Relaxed structures: InNbO4

Films of InNbO4 with (001) faces were cut to different thicknesses. Each has the bulk's composition, and bare surfaces. The in-plane lattice was held at the bulk's, and all atoms relaxed.

InNbO4 (P2/c), relaxed in PBEsol (GPAW):
{"group": "P2/c", "cell": {"a": 4.842, "b": 5.785, "c": 5.131, "beta": 91.02}, "sites": [["In", "2f", 0.5, 0.3185, 0.75], ["Nb", "2e", 0, 0.1777, 0.25], ["O", "4g", 0.2144, 0.102, 0.9383], ["O", "4g", 0.2591, 0.3808, 0.4003]]}

The (001) surface of InNbO4 (P2/c), 5.1 Å film, relaxed in PBEsol (GPAW):
12
Lattice="4.842 0 0 0 5.7846 0 0 0 17.5027" pbc="T T F"
O 3.683 0.402 6.626
O 3.704 3.407 6.656
In 2.59 1.906 7.547
Nb 4.479 4.767 7.522
O 1.289 3.717 7.978
O 0.944 0.775 8.299
O 3.717 5.009 9.204
O 3.372 2.068 9.525
Nb 0.182 1.018 9.981
In 2.071 3.879 9.955
O 0.957 2.377 10.846
O 0.977 5.383 10.877

The (001) surface of InNbO4 (P2/c), 7.7 Å film, relaxed in PBEsol (GPAW):
18
Lattice="4.842 0 0 0 5.7846 0 0 0 20.075" pbc="T T F"
O 3.627 0.448 6.631
O 3.735 3.456 6.706
In 2.431 1.949 7.461
Nb 4.536 4.85 7.501
O 1.305 3.705 8.064
O 0.925 0.682 8.379
O 3.719 5.115 9.162
O 3.49 2.187 9.309
Nb 4.729 1.022 10.037
In 2.308 3.857 10.037
O 1.126 2.187 10.766
O 0.896 5.115 10.912
O 3.69 0.682 11.696
O 3.311 3.705 12.011
In 2.184 1.949 12.614
Nb 0.079 4.85 12.574
O 0.988 0.448 13.444
O 0.88 3.456 13.369

The (001) surface of InNbO4 (P2/c), 10.3 Å film, relaxed in PBEsol (GPAW):
24
Lattice="4.842 0 0 0 5.7846 0 0 0 22.6472" pbc="T T F"
O 3.678 0.424 6.614
O 3.706 3.431 6.685
In 2.492 1.898 7.489
Nb 4.519 4.802 7.503
O 1.282 3.637 8.04
O 0.969 0.629 8.393
O 3.713 5.069 9.153
O 3.515 2.147 9.341
Nb 4.83 1.002 10.038
In 2.184 3.877 9.981
O 1.158 2.182 10.848
O 0.886 5.18 10.986
O 3.684 0.604 11.661
O 3.412 3.602 11.799
Nb 4.582 4.783 12.61
In 2.387 1.907 12.667
O 1.056 3.637 13.306
O 0.858 0.715 13.494
O 3.602 5.155 14.254
O 3.288 2.148 14.607
Nb 0.052 0.982 15.144
In 2.079 3.887 15.158
O 0.864 2.354 15.962
O 0.892 5.36 16.033
